Relaxed structures: SrFe2P4O14

In SrFe2P4O14, the spins of the Fe atoms were started parallel, alternating in sign from one plane of Fe to the next, or absent. The atoms, the lattice and the sizes of the moments relaxed in each state.

SrFe2P4O14 (P-1), spins ferromagnetic, relaxed in PBE:
{"group": "P-1", "cell": {"a": 4.889, "b": 7.196, "c": 8.034, "alpha": 89.15, "beta": 86.91, "gamma": 73.3}, "sites": [["Fe", "1c", 0, 0.5, 0], ["Fe", "1f", 0.5, 0, 0.5], ["O", "2i", 0.0104, 0.7635, 0.1147], ["O", "2i", 0.1264, 0.1735, 0.5729], ["O", "2i", 0.2052, 0.5587, 0.798], ["O", "2i", 0.2989, 0.5583, 0.3476], ["O", "2i", 0.3148, 0.9058, 0.2877], ["O", "2i", 0.375, 0.3485, 0.0884], ["O", "2i", 0.4178, 0.7971, 0.6461], ["P", "2i", 0.1138, 0.7751, 0.2935], ["P", "2i", 0.477, 0.6159, 0.7534], ["Sr", "1d", 0.5, 0, 0]]}

SrFe2P4O14 (P-1), spins alternating (001) planes, relaxed in PBE:
{"group": "P-1", "cell": {"a": 4.889, "b": 7.191, "c": 8.03, "alpha": 89.1, "beta": 86.87, "gamma": 73.31}, "sites": [["Fe", "1c", 0, 0.5, 0], ["Fe", "1f", 0.5, 0, 0.5], ["O", "2i", 0.0112, 0.7629, 0.1146], ["O", "2i", 0.1272, 0.1746, 0.5729], ["O", "2i", 0.2049, 0.5589, 0.798], ["O", "2i", 0.2994, 0.5579, 0.348], ["O", "2i", 0.3137, 0.906, 0.288], ["O", "2i", 0.3745, 0.3484, 0.0886], ["O", "2i", 0.4165, 0.7982, 0.6467], ["P", "2i", 0.1135, 0.7747, 0.2938], ["P", "2i", 0.4769, 0.6161, 0.7535], ["Sr", "1d", 0.5, 0, 0]]}

SrFe2P4O14 (P-1), no spin, relaxed in PBE:
{"group": "P-1", "cell": {"a": 4.755, "b": 7.02, "c": 7.7, "alpha": 90.05, "beta": 92.74, "gamma": 105.73}, "sites": [["Fe", "1c", 0, 0.5, 0], ["Fe", "1f", 0.5, 0, 0.5], ["O", "2i", 0.0219, 0.247, 0.8849], ["O", "2i", 0.1387, 0.8113, 0.4429], ["O", "2i", 0.1948, 0.4439, 0.2064], ["O", "2i", 0.3011, 0.4538, 0.6369], ["O", "2i", 0.3173, 0.0974, 0.6957], ["O", "2i", 0.3685, 0.6454, 0.9212], ["O", "2i", 0.3957, 0.18, 0.3358], ["P", "2i", 0.1114, 0.2353, 0.6932], ["P", "2i", 0.4721, 0.3792, 0.2454], ["Sr", "1d", 0.5, 0, 0]]}
